Relaxed structures: MgZn3O4

A uniaxial stress strained MgZn3O4 along [0001]. Positive strain is tensile. The atoms and the rest of the lattice relaxed, so that the only stress is the imposed one.

MgZn3O4 (P3m1), +1% uniaxial strain along [0001], relaxed in PBEsol (VASP):
{"group": "P3m1", "cell": {"a": 3.241, "c": 10.469}, "sites": [["Mg", "1a", 0, 0, 0.7479], ["O", "1a", 0, 0, 0.4407], ["O", "1a", 0, 0, 0.9378], ["O", "1c", "2/3", "1/3", 0.19], ["O", "1c", "2/3", "1/3", 0.6911], ["Zn", "1a", 0, 0, 0.2508], ["Zn", "1c", "2/3", "1/3", 0.0004], ["Zn", "1c", "2/3", "1/3", 0.502]]}

MgZn3O4 (P3m1), +2% uniaxial strain along [0001], relaxed in PBEsol (VASP):
{"group": "P3m1", "cell": {"a": 3.231, "c": 10.572}, "sites": [["Mg", "1a", 0, 0, 0.7485], ["O", "1a", 0, 0, 0.4399], ["O", "1a", 0, 0, 0.9371], ["O", "1c", "2/3", "1/3", 0.1892], ["O", "1c", "2/3", "1/3", 0.6904], ["Zn", "1a", 0, 0, 0.2516], ["Zn", "1c", "2/3", "1/3", 0.0012], ["Zn", "1c", "2/3", "1/3", 0.5027]]}

MgZn3O4 (P3m1), +2% uniaxial strain along [0001], other dimensions held, relaxed in PBEsol (VASP):
{"group": "P3m1", "cell": {"a": 3.251, "c": 10.572}, "sites": [["Mg", "1a", 0, 0, 0.7481], ["O", "1a", 0, 0, 0.4403], ["O", "1a", 0, 0, 0.9375], ["O", "1c", "2/3", "1/3", 0.1897], ["O", "1c", "2/3", "1/3", 0.6906], ["Zn", "1a", 0, 0, 0.2512], ["Zn", "1c", "2/3", "1/3", 0.0009], ["Zn", "1c", "2/3", "1/3", 0.5022]]}
